Crystal record: Ag2I3 (R-3c)

Ag2I3 was derived from Ag2Br3 (R-3c) by replacing Br by I.

How was it computed?
We optimised the atoms and lattice with plane-wave PBE in VASP, keeping the symmetry. For comparison we relaxed it with the machine-learned potential PET-OMAD-S.

Computing times, on virtual CPUs of a shared server
Method | k-points | One run
PBE (VASP) | 5×5×5 | 6 min on 1 CPU
r2SCAN (VASP) | 5×5×5 | 16 min on 2 CPUs
PET-OMAD-S | n/a | under 1 s on 1 CPU
One run is the wall time to compute the 10-atom cell from scratch, at fixed geometry with those k-points, plus any analysis of its bands, orbitals and charges, which differs between methods.

A machine-learned potential finds that this structure, once disturbed, distorts and gains at least 28 meV per atom. The density of states is a broadened average over interpolated bands, and can be 20% or more from the value at the Fermi level itself. The formation energy's elemental references include the I2 molecule.

Where are the atoms?
The crystal is trigonal (R-3c). Its primitive cell in POSCAR format:
Ag2I3
1.0
3.7429 2.161 6.7864
-3.7429 2.161 6.7864
0 -4.322 6.7864
I Ag
6 4
Direct
0.75 0.4307 0.0693
0.0693 0.75 0.4307
0.4307 0.0693 0.75
0.5693 0.9307 0.25
0.9307 0.25 0.5693
0.25 0.5693 0.9307
0.3406 0.3406 0.3406
0.1594 0.1594 0.1594
0.8406 0.8406 0.8406
0.6594 0.6594 0.6594

What does the calculation predict?
Property | PBE | PET-OMAD-S
Formation energy (eV/atom) | −0.240 | −0.260
Volume per atom (Å³) | 32.93 | 30.24
Bulk modulus (GPa) | n/a | 35
Density of states at E_F (states/eV per atom) | 1.14 | n/a

It has no band gap in PBE, and the states at the Fermi level are mainly I p and Ag d.

What is known of its stability?
At 0 K, PET-OMAD-S finds no imaginary vibration in a supercell of 80 atoms.